Relaxed structures: Hg2STe

Biaxial strain was applied to Hg2STe in the (0001) plane. Positive strain is tensile. The atoms and the rest of the lattice relaxed, so that the only stress is the imposed one.

Hg2STe (P3m1), -0.5% biaxial strain in the (0001) plane, relaxed in PBEsol (VASP):
{"group": "P3m1", "cell": {"a": 4.359, "c": 7.24}, "sites": [["Hg", "1a", 0, 0, 0.4721], ["Hg", "1b", "1/3", "2/3", 0.0211], ["S", "1a", 0, 0, 0.1226], ["Te", "1b", "1/3", "2/3", 0.6322]]}

Hg2STe (P3m1), +0.5% biaxial strain in the (0001) plane, relaxed in PBEsol (VASP):
{"group": "P3m1", "cell": {"a": 4.403, "c": 7.181}, "sites": [["Hg", "1a", 0, 0, 0.4745], ["Hg", "1b", "1/3", "2/3", 0.0227], ["S", "1a", 0, 0, 0.1209], ["Te", "1b", "1/3", "2/3", 0.6299]]}

Hg2STe (P3m1), +1% biaxial strain in the (0001) plane, relaxed in PBEsol (VASP):
{"group": "P3m1", "cell": {"a": 4.425, "c": 7.152}, "sites": [["Hg", "1a", 0, 0, 0.4757], ["Hg", "1b", "1/3", "2/3", 0.0234], ["S", "1a", 0, 0, 0.1201], ["Te", "1b", "1/3", "2/3", 0.6288]]}

Hg2STe (P3m1), +1% biaxial strain in the (0001) plane, other dimensions held, relaxed in PBEsol (VASP):
{"group": "P3m1", "cell": {"a": 4.425, "c": 7.21}, "sites": [["Hg", "1a", 0, 0, 0.475], ["Hg", "1b", "1/3", "2/3", 0.0221], ["S", "1a", 0, 0, 0.1215], ["Te", "1b", "1/3", "2/3", 0.6294]]}
